Orthorhombic Ti5SnGa2O2 from first principles

Ti5SnGa2O2 was derived from Zr3GaO (Cmcm) by replacing 83.3% of the Zr by Hf in an ordered pattern, then replacing Hf by Ti, then replacing Zr by Sn.

r2SCAN: meta-GGA DFT (our DFT code), gave the structure
HSE06: hybrid DFT (our DFT code), relaxed for itself
PBEsol: plane-wave DFT (our DFT code), relaxed for itself
MACE-MPA-0: machine-learned potential, relaxed for itself

Computing times, on virtual CPUs of a shared AMD EPYC server
Method | k-points | One run
r2SCAN (our DFT code) | 10×10×4 | 2 min on 1 CPU
r2SCAN (VASP) | 10×10×4 | not given
PBEsol (our DFT code) | 10×10×4 | 84 s on 1 CPU
SCAN+rVV10 (VASP) | 10×10×4 | not given
HSE06 (our DFT code) | 10×10×4 | 1.9 min on 8 CPUs
HSE12s (our DFT code) | 10×10×4 | 2 min on 8 CPUs
MACE-MPA-0 | n/a | under 1 s on 1 CPU
PBEsol+DMFT (w2dynamics) | 12×12×4 | not given
One run is the wall time to compute the 10-atom cell from scratch, at fixed geometry with those k-points, plus any analysis of its bands, orbitals and charges, which differs between methods. DMFT's k-points and times are for primitive cells, which can have fewer atoms, and one run covers its bands and all the iterations of its loop.

HSE06 tends to make a metal's bands too wide and its moments too large, so a GGA is often nearer to measurement. The density of states is a broadened average over interpolated bands, and can be 20% or more from the value at the Fermi level itself.

The crystal is orthorhombic (Amm2). Its primitive cell in fractional coordinates:
a, b, c = 5.584, 5.584, 9.357 Å; α, β, γ = 90°, 90°, 149.39°
O 0.9795 0.0205 0.0439
O 0.9795 0.0205 0.4561
Ga 0.228 0.772 0.25
Ga 0.8344 0.1656 0.75
Ti 0.938 0.062 0.25
Ti 0.6177 0.3823 0.0355
Ti 0.3507 0.6493 0.9924
Ti 0.3507 0.6493 0.5076
Ti 0.6177 0.3823 0.4645
Sn 0.1038 0.8962 0.75

At 0 K, PBEsol finds it unstable against strain.

Formation energy (eV/atom): r2SCAN gives −1.235, HSE06 gives −1.175, PBEsol gives −1.227, MACE-MPA-0 gives −1.181
Volume per atom (Å³): r2SCAN gives 14.85, HSE06 gives 14.69, PBEsol gives 14.47, MACE-MPA-0 gives 14.71
Density of states at E_F (states/eV per atom): r2SCAN gives 0.50, HSE06 gives 0.33, PBEsol gives 0.54
Highest phonon at Γ (cm⁻¹): PBEsol gives 546, MACE-MPA-0 gives 412

It has no band gap in r2SCAN, and the states at the Fermi level are mainly Ti d. It has none in HSE06 or HSE12s either. Dynamical mean-field theory (PBEsol+DMFT in w2dynamics; U = 4.6 eV and J = 0.57 eV on Ti d; a static U of 8 eV on O p) describes the paramagnet at 600 K. Such results depend on U and J, and some true Mott insulators stay metals. The paramagnet is a Fermi liquid. It has a mass enhancement of 1.2 and no large unscreened d moment.